Relaxed structures: Au2Ag5Al

One point defect at a time was put into Au2Ag5Al: Ag-on-Al antisite; Al-on-Ag antisite (site 1 of 3); Au vacancy. The perfect cell has 32 atoms. Its lattice was held, and the atoms relaxed.

Au2Ag5Al (Pbam), relaxed in r2SCAN:
{"group": "Pbam", "cell": {"a": 5.746, "b": 11.488, "c": 4.122}, "sites": [["Ag", "2a", 0, 0, 0], ["Ag", "4g", 0.0414, 0.2545, 0], ["Ag", "4h", 0.2107, 0.8675, 0.5], ["Al", "2c", 0, 0.5, 0], ["Au", "4h", 0.2083, 0.6125, 0.5]]}

Au2Ag5Al (Pbam), relaxed in PBEsol:
{"group": "Pbam", "cell": {"a": 5.692, "b": 11.37, "c": 4.076}, "sites": [["Ag", "2a", 0, 0, 0], ["Ag", "4g", 0.0336, 0.2546, 0], ["Ag", "4h", 0.2177, 0.8689, 0.5], ["Al", "2c", 0, 0.5, 0], ["Au", "4h", 0.2161, 0.6147, 0.5]]}

Au2Ag5Al (Pbam), relaxed in r2SCAN+D3(BJ):
{"group": "Pbam", "cell": {"a": 5.707, "b": 11.403, "c": 4.091}, "sites": [["Ag", "2a", 0, 0, 0], ["Ag", "4g", 0.0403, 0.2544, 0], ["Ag", "4h", 0.2121, 0.8679, 0.5], ["Al", "2c", 0, 0.5, 0], ["Au", "4h", 0.2097, 0.613, 0.5]]}

A neutral Ag-on-Al antisite in Au2Ag5Al (Pbam), 32-atom cell, relaxed in r2SCAN:
{"group": "C2/m", "cell": {"a": 11.491, "b": 8.244, "c": 11.488, "beta": 90.0}, "sites": [["Ag", "2a", 0, 0, 0], ["Ag", "2b", 0, 0.5, 0], ["Ag", "2c", 0, 0, 0.5], ["Ag", "4i", 0.0146, 0, 0.2521], ["Ag", "4i", 0.0177, 0.5, 0.2512], ["Ag", "4i", 0.2326, 0, 0.7524], ["Ag", "4i", 0.2372, 0.5, 0.7556], ["Ag", "4i", 0.2492, 0, 0.5027], ["Ag", "8j", 0.1096, 0.2501, 0.8694], ["Ag", "8j", 0.1373, 0.2504, 0.3702], ["Al", "2d", 0, 0.5, 0.5], ["Al", "4i", 0.2493, 0, 0.9987], ["Au", "8j", 0.1119, 0.2613, 0.6184], ["Au", "8j", 0.1426, 0.2507, 0.1137]]}

A neutral Ag-on-Al antisite in Au2Ag5Al (Pbam), 32-atom cell, relaxed in PBEsol:
{"group": "C2/m", "cell": {"a": 11.384, "b": 8.153, "c": 11.37, "beta": 90.0}, "sites": [["Ag", "2a", 0, 0, 0], ["Ag", "2b", 0, 0.5, 0], ["Ag", "2c", 0, 0, 0.5], ["Ag", "4i", 0.0117, 0, 0.252], ["Ag", "4i", 0.0143, 0.5, 0.2519], ["Ag", "4i", 0.2361, 0, 0.7527], ["Ag", "4i", 0.2394, 0.5, 0.755], ["Ag", "4i", 0.2496, 0, 0.5022], ["Ag", "8j", 0.1125, 0.2502, 0.8706], ["Ag", "8j", 0.135, 0.2504, 0.3711], ["Al", "2d", 0, 0.5, 0.5], ["Al", "4i", 0.2494, 0, 0.9991], ["Au", "8j", 0.1145, 0.259, 0.6195], ["Au", "8j", 0.1393, 0.2505, 0.1158]]}

A neutral Ag-on-Al antisite in Au2Ag5Al (Pbam), 32-atom cell, relaxed in r2SCAN+D3(BJ):
{"group": "C2/m", "cell": {"a": 11.414, "b": 8.182, "c": 11.403, "beta": 90.0}, "sites": [["Ag", "2a", 0, 0, 0], ["Ag", "2b", 0, 0.5, 0], ["Ag", "2c", 0, 0, 0.5], ["Ag", "4i", 0.014, 0, 0.252], ["Ag", "4i", 0.017, 0.5, 0.2513], ["Ag", "4i", 0.2333, 0, 0.7524], ["Ag", "4i", 0.2377, 0.5, 0.7553], ["Ag", "4i", 0.2493, 0, 0.5026], ["Ag", "8j", 0.1104, 0.2502, 0.8698], ["Ag", "8j", 0.1367, 0.2505, 0.3704], ["Al", "2d", 0, 0.5, 0.5], ["Al", "4i", 0.2493, 0, 0.9988], ["Au", "8j", 0.1125, 0.2606, 0.6187], ["Au", "8j", 0.1419, 0.2507, 0.1143]]}

A neutral Al-on-Ag antisite (site 1 of 3) in Au2Ag5Al (Pbam), 32-atom cell, relaxed in r2SCAN:
{"group": "C2/m", "cell": {"a": 11.491, "b": 8.244, "c": 11.488, "beta": 90.0}, "sites": [["Ag", "2b", 0, 0.5, 0], ["Ag", "4i", 0.0177, 0, 0.2536], ["Ag", "4i", 0.0187, 0.5, 0.2531], ["Ag", "4i", 0.2284, 0.5, 0.7547], ["Ag", "4i", 0.2348, 0, 0.7548], ["Ag", "4i", 0.2491, 0.5, 0.4996], ["Ag", "8j", 0.1078, 0.2444, 0.8688], ["Ag", "8j", 0.1433, 0.2487, 0.3672], ["Al", "2a", 0, 0, 0], ["Al", "2c", 0, 0, 0.5], ["Al", "2d", 0, 0.5, 0.5], ["Al", "4i", 0.2432, 0.5, 0.0023], ["Au", "8j", 0.1053, 0.2497, 0.6128], ["Au", "8j", 0.1416, 0.2403, 0.1112]]}

A neutral Al-on-Ag antisite (site 1 of 3) in Au2Ag5Al (Pbam), 32-atom cell, relaxed in PBEsol:
{"group": "C2/m", "cell": {"a": 11.384, "b": 8.153, "c": 11.37, "beta": 90.0}, "sites": [["Ag", "2b", 0, 0.5, 0], ["Ag", "4i", 0.0144, 0, 0.2538], ["Ag", "4i", 0.0154, 0.5, 0.2531], ["Ag", "4i", 0.2321, 0.5, 0.7542], ["Ag", "4i", 0.2377, 0, 0.7552], ["Ag", "4i", 0.2493, 0.5, 0.4996], ["Ag", "8j", 0.1107, 0.2448, 0.87], ["Ag", "8j", 0.14, 0.2491, 0.3687], ["Al", "2a", 0, 0, 0], ["Al", "2c", 0, 0, 0.5], ["Al", "2d", 0, 0.5, 0.5], ["Al", "4i", 0.2415, 0.5, 0.0012], ["Au", "8j", 0.1089, 0.2497, 0.6149], ["Au", "8j", 0.1387, 0.2407, 0.1135]]}

A neutral Al-on-Ag antisite (site 1 of 3) in Au2Ag5Al (Pbam), 32-atom cell, relaxed in r2SCAN+D3(BJ):
{"group": "C2/m", "cell": {"a": 11.414, "b": 8.182, "c": 11.403, "beta": 90.0}, "sites": [["Ag", "2b", 0, 0.5, 0], ["Ag", "4i", 0.0172, 0, 0.2535], ["Ag", "4i", 0.0182, 0.5, 0.2529], ["Ag", "4i", 0.2289, 0.5, 0.7546], ["Ag", "4i", 0.2352, 0, 0.7547], ["Ag", "4i", 0.2491, 0.5, 0.4997], ["Ag", "8j", 0.1085, 0.2445, 0.8692], ["Ag", "8j", 0.1426, 0.2487, 0.3676], ["Al", "2a", 0, 0, 0], ["Al", "2c", 0, 0, 0.5], ["Al", "2d", 0, 0.5, 0.5], ["Al", "4i", 0.2434, 0.5, 0.0022], ["Au", "8j", 0.106, 0.2497, 0.6133], ["Au", "8j", 0.1411, 0.2407, 0.1118]]}

A neutral Au vacancy in Au2Ag5Al (Pbam), 32-atom cell, relaxed in r2SCAN:
31
Lattice="-5.7455 0 -4.1218 5.7455 0 -4.1218 0 -11.488 0" pbc="T T T"
Au 1.677 -10.198 -6.183
Ag -1.236 -9.966 -6.183
Ag 1.598 -7.089 -6.183
Au -1.193 -7.019 -6.183
Ag -1.505 -4.246 -6.183
Ag 1.241 -1.609 -6.183
Au -1.602 -1.316 -6.183
Ag -2.934 -5.703 -4.157
Ag -3.063 -2.824 -4.157
Al -2.855 -11.481 -4.129
Al 2.89 -11.481 -4.114
Ag -5.521 -8.577 -4.094
Ag -2.66 -8.633 -4.099
Ag 0.224 -8.577 -4.149
Ag 3.085 -8.633 -4.145
Al -0.057 -5.763 -4.078
Ag 2.811 -5.703 -4.087
Ag -0.181 -2.978 -4.103
Ag 5.565 -2.978 -4.14
Ag 2.683 -2.824 -4.087
Ag -5.722 -0.024 -4.111
Ag 0.024 -0.024 -4.133
Au 1.667 -10.193 -2.061
Ag -1.209 -9.981 -2.061
Ag 1.616 -7.289 -2.061
Au -1.276 -7.029 -2.061
Au 1.204 -4.451 -2.061
Ag -1.757 -4.222 -2.061
Ag 1.239 -1.513 -2.061
Au -1.682 -1.304 -2.061
Al -0.057 -5.763 -0.044

A neutral Au vacancy in Au2Ag5Al (Pbam), 32-atom cell, relaxed in PBEsol:
31
Lattice="-5.6919 0 -4.0763 5.6919 0 -4.0763 0 -11.3697 0" pbc="T T T"
Au 1.618 -10.061 -6.114
Ag -1.258 -9.882 -6.114
Au -1.232 -6.98 -6.114
Ag 1.547 -7.022 -6.114
Ag -1.483 -4.22 -6.114
Ag 1.271 -1.561 -6.114
Au -1.551 -1.327 -6.114
Al -2.828 -11.365 -4.08
Al 2.864 -11.365 -4.073
Ag -5.511 -8.483 -4.058
Ag -2.676 -8.549 -4.057
Ag 0.18 -8.483 -4.095
Ag 3.016 -8.549 -4.096
Al 5.646 -5.693 -4.107
Ag -2.902 -5.647 -4.096
Ag 2.79 -5.647 -4.057
Ag -0.14 -2.945 -4.071
Ag 5.552 -2.945 -4.082
Ag -2.997 -2.797 -4.1
Ag 2.695 -2.797 -4.052
Ag -5.667 -0.021 -4.068
Ag 0.025 -0.021 -4.085
Al -0.046 -5.693 -4.045
Au 1.611 -10.064 -2.038
Ag -1.237 -9.89 -2.038
Ag 1.572 -7.189 -2.038
Au -1.292 -6.977 -2.038
Au 1.239 -4.378 -2.038
Ag -1.685 -4.19 -2.038
Ag 1.267 -1.488 -2.038
Au -1.615 -1.314 -2.038

A neutral Au vacancy in Au2Ag5Al (Pbam), 32-atom cell, relaxed in r2SCAN+D3(BJ):
31
Lattice="-5.7068 0 -4.0908 5.7068 0 -4.0908 0 -11.4026 0" pbc="T T T"
Au 1.656 -10.117 -6.136
Ag -1.238 -9.897 -6.136
Au -1.202 -6.981 -6.136
Ag 1.576 -7.021 -6.136
Ag -1.482 -4.223 -6.136
Ag 1.242 -1.599 -6.136
Au -1.587 -1.313 -6.136
Al -2.837 -11.397 -4.097
Al 2.87 -11.397 -4.084
Ag -2.65 -8.568 -4.065
Ag 3.057 -8.568 -4.117
Ag -5.491 -8.512 -4.063
Ag 0.216 -8.512 -4.119
Ag -2.912 -5.659 -4.121
Al -0.047 -5.713 -4.06
Ag 2.794 -5.659 -4.061
Al 5.659 -5.713 -4.121
Ag -0.173 -2.955 -4.077
Ag 5.534 -2.955 -4.105
Ag -3.039 -2.809 -4.123
Ag 2.668 -2.809 -4.059
Ag -5.683 -0.024 -4.079
Ag 0.024 -0.024 -4.103
Au 1.646 -10.11 -2.045
Ag -1.208 -9.909 -2.045
Ag 1.599 -7.229 -2.045
Au -1.267 -6.978 -2.045
Au 1.202 -4.413 -2.045
Ag -1.74 -4.193 -2.045
Ag 1.239 -1.499 -2.045
Au -1.659 -1.3 -2.045
